Crystal record: In2TeS (Pmn21)

The starting structure is that of InS (Pnnm), with 1/2 of the S replaced by Te in one ordered arrangement.

We optimised the atoms and lattice with plane-wave PBE in GPAW, keeping the symmetry. We then ran the hybrid HSEsol (VASP) on the result. For comparison we relaxed it with the machine-learned potential PET-MAD-S 1.6.

Computing times, on virtual CPUs of a shared server
Method | k-points | One run
PBE (GPAW) | 6×5×2 | 2.9 min on 2 CPUs
HSEsol (VASP) | 3×3×1 | not given
PET-MAD-S 1.6 | n/a | under 1 s on 1 CPU
One run is the wall time to compute the 8-atom cell from scratch, at fixed geometry with those k-points, plus any analysis of its bands, orbitals and charges, which differs between methods.

The HSEsol k-mesh misses a band edge, which was reached by a step of 0.27 eV along the PBE bands. Spin-orbit coupling is left out of the properties listed below, though the crystal holds Te. The formation energy's elemental references include the S8 molecule. In PBE, the valence edge lies off the points of symmetry and was only roughly located, which at times puts the hole mass 10% or more off.

The crystal is orthorhombic (Pmn21). Its primitive cell in POSCAR format:
In2TeS
1.0
4.2425 0 0
0 5.2338 0
0 0 11.1008
S In Te
2 4 2
Direct
0.5 0.1676 0.1584
0 0.8324 0.6584
0.5 0.1115 0.6139
0.5 0.3183 0.3761
0 0.6817 0.8761
0 0.8885 0.1139
0.5 0.3172 0.8516
0 0.6828 0.3516

Band gap (eV): PBE gives 1.13, HSEsol gives 1.73
Formation energy (eV/atom): PBE gives −0.375, PET-MAD-S 1.6 gives −0.532
Volume per atom (Å³): PBE gives 30.81, PET-MAD-S 1.6 gives 29.31
Bulk modulus (GPa): PBE gives 15, PET-MAD-S 1.6 gives 26
Harmonic-mean hole mass (m_e): PBE gives 0.69
Shear modulus (GPa): PBE gives 12, PET-MAD-S 1.6 gives 17
Debye temperature from elasticity (K): PBE gives 157, PET-MAD-S 1.6 gives 186

In PBE the gap is indirect; the valence edge is mainly S p and Te p; the conduction edge is mainly In s and Te p.

At 0 K, PBE finds no imaginary vibration at the zone centre.